Trigonal TiYO3 from first principles

This crystal was modelled from LaYO3 (P3m1; itself made from La2O3 by substitution) by replacing La by Ti.

VASP relaxed the cell in PBE, with PBE PAW potentials (O, Ti_sv, Y_sv), a 520 eV cutoff, Gaussian smearing of 0.1 eV. That geometry also served for AM05 (Quantum ESPRESSO). A copy was also relaxed with the machine-learned potential SevenNet-0.

Computing times, on virtual CPUs of a shared server
Method | k-points | One run
PBE (VASP) | 11×11×6 | not given
AM05 (Quantum ESPRESSO) | 11×11×6 | 2.9 min on 4 CPUs
SevenNet-0 | n/a | under 1 s on 1 CPU
One run is the wall time to compute the 5-atom cell from scratch, at fixed geometry with those k-points, plus any analysis of its bands, orbitals and charges, which differs between methods.

A machine-learned potential finds that this structure, once disturbed, distorts and gains at least 173 meV per atom. The density of states is a broadened average over interpolated bands, and can be 20% or more from the value at the Fermi level itself. PBE often misses the gap of magnetic compounds like this one. Bulk TiYO3 was computed with parallel spins. At its relaxed geometry under PBE, the lower of two antiparallel starts ends within 15 meV per magnetic atom, so the true order is left open.

Property | PBE | SevenNet-0 | AM05
Formation energy (eV/atom) | −3.042 | −3.068 | n/a
Spin moment per atom (μB) | 0.20 | n/a | 0.19
Volume per atom (Å³) | 12.12 | 12.98 | n/a
Density of states at E_F (states/eV per atom) | 0.39 | n/a | 0.47

It has no band gap in PBE, and the states at the Fermi level are mainly Ti d.

A sample of this composition has been made, with a cell that fits Pnma (Voufack et al., 2019).

At 0 K, SevenNet-0 finds it unstable against strain.

{"space_group": "P3m1 (No. 156)", "abc_angstrom": [3.482, 3.482, 5.769], "angles": [90, 90, 120], "sites": [["O", "1b", 0.3333, 0.6667, 0.315], ["O", "1a", 0, 0, 0.6263], ["O", "1c", 0.6667, 0.3333, 0.9983], ["Y", "1b", 0.3333, 0.6667, 0.7857], ["Ti", "1a", 0, 0, 0.2747]]}